Relaxed structures: Sr2PdCu

In Sr2PdCu, every Cu atom was replaced by Ag or Pt. Each began in the structure of Sr2PdCu, and the atoms and the lattice relaxed within its symmetry.

Sr2PdCu (R3m), relaxed in vdW-DF-cx (VASP):
{"group": "R3m", "cell": {"a": 4.355, "c": 22.745}, "sites": [["Cu", "3a", 0, 0, 0.248], ["Pd", "3a", 0, 0, 0.582], ["Sr", "3a", 0, 0, 0], ["Sr", "3a", 0, 0, 0.8299]]}

Sr2PdCu (R3m), relaxed in r2SCAN+D3(BJ) (our DFT code):
{"group": "R3m", "cell": {"a": 4.346, "c": 23.043}, "sites": [["Cu", "3a", 0, 0, 0.248], ["Pd", "3a", 0, 0, 0.582], ["Sr", "3a", 0, 0, 0.8299], ["Sr", "3a", 0, 0, 0]]}

Sr2PdCu (R3m), relaxed in MS0 (VASP):
{"group": "R3m", "cell": {"a": 4.366, "c": 23.568}, "sites": [["Cu", "3a", 0, 0, 0.7525], ["Pd", "3a", 0, 0, 0.4179], ["Sr", "3a", 0, 0, 0.0015], ["Sr", "3a", 0, 0, 0.1683]]}

Sr2PdCu (R3m), relaxed in HSE12 (our DFT code):
{"group": "R3m", "cell": {"a": 4.429, "c": 23.311}, "sites": [["Cu", "3a", 0, 0, 0.2481], ["Pd", "3a", 0, 0, 0.5819], ["Sr", "3a", 0, 0, 0.8306], ["Sr", "3a", 0, 0, 0.9993]]}

Sr2PdCu (R3m), relaxed in WC (SIESTA):
{"group": "R3m", "cell": {"a": 4.302, "c": 22.597}, "sites": [["Cu", "3a", 0, 0, 0.248], ["Pd", "3a", 0, 0, 0.5821], ["Sr", "3a", 0, 0, 0.001], ["Sr", "3a", 0, 0, 0.8289]]}

Sr2PdAg (R3m), relaxed in PBEsol (our DFT code):
{"group": "R3m", "cell": {"a": 4.582, "c": 22.352}, "sites": [["Ag", "3a", 0, 0, 0.2477], ["Pd", "3a", 0, 0, 0.5824], ["Sr", "3a", 0, 0, 0.8309], ["Sr", "3a", 0, 0, 0.9989]]}

Sr2PdAg (R3m), relaxed in vdW-DF-cx (VASP):
{"group": "R3m", "cell": {"a": 4.592, "c": 22.209}, "sites": [["Ag", "3a", 0, 0, 0.2476], ["Pd", "3a", 0, 0, 0.5826], ["Sr", "3a", 0, 0, 0.8298], ["Sr", "3a", 0, 0, 0]]}

Sr2PdAg (R3m), relaxed in r2SCAN+D3(BJ) (our DFT code):
{"group": "R3m", "cell": {"a": 4.592, "c": 22.544}, "sites": [["Ag", "3a", 0, 0, 0.7525], ["Pd", "3a", 0, 0, 0.4173], ["Sr", "3a", 0, 0, 0.0001], ["Sr", "3a", 0, 0, 0.1702]]}

Sr2PdAg (R3m), relaxed in MS0 (VASP):
{"group": "R3m", "cell": {"a": 4.615, "c": 23.152}, "sites": [["Ag", "3a", 0, 0, 0.7522], ["Pd", "3a", 0, 0, 0.4177], ["Sr", "3a", 0, 0, 0.0021], ["Sr", "3a", 0, 0, 0.1681]]}

Sr2PdAg (R3m), relaxed in HSE06 (our DFT code):
{"group": "R3m", "cell": {"a": 4.655, "c": 22.918}, "sites": [["Ag", "3a", 0, 0, 0.2478], ["Pd", "3a", 0, 0, 0.5824], ["Sr", "3a", 0, 0, 0.8305], ["Sr", "3a", 0, 0, 0.9993]]}

Sr2PdPt (R3m), relaxed in PBEsol (our DFT code) (doubtful: two programs disagree under PBEsol):
{"group": "R3m", "cell": {"a": 4.433, "c": 22.849}, "sites": [["Pd", "3a", 0, 0, 0.5818], ["Pt", "3a", 0, 0, 0.2481], ["Sr", "3a", 0, 0, 0.8319], ["Sr", "3a", 0, 0, 0.9981]]}

Sr2PdPt (R3m), relaxed in vdW-DF-cx (VASP):
{"group": "R3m", "cell": {"a": 4.443, "c": 22.734}, "sites": [["Pd", "3a", 0, 0, 0.4181], ["Pt", "3a", 0, 0, 0.7519], ["Sr", "3a", 0, 0, 0.0009], ["Sr", "3a", 0, 0, 0.1692]]}

Sr2PdPt (R3m), relaxed in r2SCAN+D3(BJ) (our DFT code):
{"group": "R3m", "cell": {"a": 4.448, "c": 22.948}, "sites": [["Pd", "3a", 0, 0, 0.5819], ["Pt", "3a", 0, 0, 0.2481], ["Sr", "3a", 0, 0, 0.8312], ["Sr", "3a", 0, 0, 0.9987]]}

Sr2PdPt (R3m), relaxed in MS0 (VASP):
{"group": "R3m", "cell": {"a": 4.425, "c": 23.609}, "sites": [["Pd", "3a", 0, 0, 0.5818], ["Pt", "3a", 0, 0, 0.2482], ["Sr", "3a", 0, 0, 0.8319], ["Sr", "3a", 0, 0, 0.998]]}

Sr2PdPt (R3m), relaxed in HSE12 (our DFT code):
{"group": "R3m", "cell": {"a": 4.519, "c": 23.198}, "sites": [["Pd", "3a", 0, 0, 0.5818], ["Pt", "3a", 0, 0, 0.2481], ["Sr", "3a", 0, 0, 0.8341], ["Sr", "3a", 0, 0, 0.9958]]}

Sr2PdPt (R3m), relaxed in HSE06 (our DFT code):
{"group": "R3m", "cell": {"a": 4.511, "c": 23.195}, "sites": [["Pd", "3a", 0, 0, 0.4182], ["Pt", "3a", 0, 0, 0.7519], ["Sr", "3a", 0, 0, 0.0037], ["Sr", "3a", 0, 0, 0.1664]]}

Sr2PdPt (R3m), relaxed in WC (SIESTA):
{"group": "R3m", "cell": {"a": 4.419, "c": 22.391}, "sites": [["Pd", "3a", 0, 0, 0.4182], ["Pt", "3a", 0, 0, 0.7518], ["Sr", "3a", 0, 0, 0.1701], ["Sr", "3a", 0, 0, 0]]}

Sr2PdPt (R3m), held on the lattice of Sr2PdCu, relaxed in r2SCAN (our DFT code):
{"group": "R3m", "cell": {"a": 4.372, "c": 23.423}, "sites": [["Pd", "3a", 0, 0, 0.5818], ["Pt", "3a", 0, 0, 0.2481], ["Sr", "3a", 0, 0, 0.8306], ["Sr", "3a", 0, 0, 0.9994]]}

Sr2PdPt (R3m), held on the lattice of Sr2PdCu, relaxed in PBEsol (our DFT code):
{"group": "R3m", "cell": {"a": 4.34, "c": 22.853}, "sites": [["Pd", "3a", 0, 0, 0.4181], ["Pt", "3a", 0, 0, 0.752], ["Sr", "3a", 0, 0, 0.1704], ["Sr", "3a", 0, 0, 0.9997]]}

Sr2PdPt (R3m), held on the lattice of Sr2PdCu, relaxed in vdW-DF-cx (VASP):
{"group": "R3m", "cell": {"a": 4.355, "c": 22.745}, "sites": [["Pd", "3a", 0, 0, 0.5819], ["Pt", "3a", 0, 0, 0.2481], ["Sr", "3a", 0, 0, 0.0012], ["Sr", "3a", 0, 0, 0.8288]]}

Sr2PdPt (R3m), held on the lattice of Sr2PdCu, relaxed in r2SCAN+D3(BJ) (our DFT code):
{"group": "R3m", "cell": {"a": 4.346, "c": 23.048}, "sites": [["Pd", "3a", 0, 0, 0.5819], ["Pt", "3a", 0, 0, 0.2481], ["Sr", "3a", 0, 0, 0.0009], ["Sr", "3a", 0, 0, 0.829]]}

Sr2PdPt (R3m), held on the lattice of Sr2PdCu, relaxed in MS0 (VASP):
{"group": "R3m", "cell": {"a": 4.366, "c": 23.565}, "sites": [["Pd", "3a", 0, 0, 0.5819], ["Pt", "3a", 0, 0, 0.2481], ["Sr", "3a", 0, 0, 0.8303], ["Sr", "3a", 0, 0, 0.9996]]}

Sr2PdPt (R3m), held on the lattice of Sr2PdCu, relaxed in HSE06 (our DFT code):
{"group": "R3m", "cell": {"a": 4.425, "c": 23.313}, "sites": [["Pd", "3a", 0, 0, 0.5818], ["Pt", "3a", 0, 0, 0.2481], ["Sr", "3a", 0, 0, 0.8317], ["Sr", "3a", 0, 0, 0.9982]]}
